V3WCN2 (Imm2)

This crystal was derived from Nb3WCN2 (Imm2; itself made from Nb4N3 by substitution) by replacing Nb by V.

How was it computed?
r2SCAN: meta-GGA DFT (VASP), gave the structure
RPA@r2SCAN: random-phase approximation (VASP), at the r2SCAN geometry
PET-OMAD-S: machine-learned potential, relaxed for itself

Computing times, on virtual CPUs of a shared Intel Xeon server
Method | k-points | One run
r2SCAN (VASP) | 12×12×12 | not given
revTPSS (VASP) | 12×12×12 | not given
RPA@r2SCAN (VASP) | n/a | not given
PET-OMAD-S | n/a | under 1 s on 1 CPU
PBEsol+DMFT (w2dynamics) | 10×10×10 | 21 min on 8 CPUs
One run is the wall time to compute the 7-atom cell from scratch, at fixed geometry with those k-points, plus any analysis of its bands, orbitals and charges, which differs between methods. The RPA's time for a cell covers about twenty starts of its program, on the primitive cell and several k-meshes, which count as one run. DMFT's k-points and times are for primitive cells, which can have fewer atoms, and one run covers its bands and all the iterations of its loop.

The formation energy's elemental references include diamond-cubic C. The RPA's numerical error is about 5 meV per atom in a crystal with a clear gap and 15 in one without, or at times three times that, so it doesn't resolve smaller differences. Optical values are for the mean permittivity over polarisations, from direct transitions, broadened by 0.1 eV or more, and lack excitons, local fields and phonons. They have a k-mesh of their own (18×18×18), which can leave them a few per cent off. Free electrons have Gaussian fillings of 0.2 eV here, and an assumed damping of 0.1 eV. In tests on known metals, the reflectance of orange or red light was typically 5 points off, but up to 30 in coloured ones such as copper and gold.

Where are the atoms?
The crystal is orthorhombic (Imm2). Its primitive cell in POSCAR format:
V3WCN2
1.0
-2.0718 2.0505 4.1046
2.0718 -2.0505 4.1046
2.0718 2.0505 -4.1046
C N V W
1 2 3 1
Direct
0.7462 0.2462 0.5
0.2567 0.7567 0.5
0.9988 0.9988 0
0.5036 0.0036 0.5
0.7463 0.7463 0
0.2494 0.2494 0
0.9989 0.4989 0.5

What is known of its stability?
At 0 K, PET-OMAD-S finds it unstable, with imaginary vibration in a supercell of 56 atoms (down to 32i cm⁻¹).

What does the calculation predict?
Property | r2SCAN | RPA@r2SCAN | PET-OMAD-S
Formation energy (eV/atom) | −0.764 | −0.669 | −0.789
Volume per atom (Å³) | 9.96 | n/a | 9.78
Reflectance at 589 nm (%) | 62.0 | n/a | n/a
Refractive index at 589 nm | 3.62 | n/a | n/a

It has no band gap in r2SCAN, and the states at the Fermi level are mainly V d. Dynamical mean-field theory (PBEsol+DMFT in w2dynamics; U = 5.8 eV and J = 0.64 eV on V d; a static U of 6 eV on N p) describes the paramagnet at 600 K. Such results depend on U and J, and some true Mott insulators stay metals. The paramagnet is a Fermi liquid. It has a mass enhancement of 1.3 and no large unscreened d moment.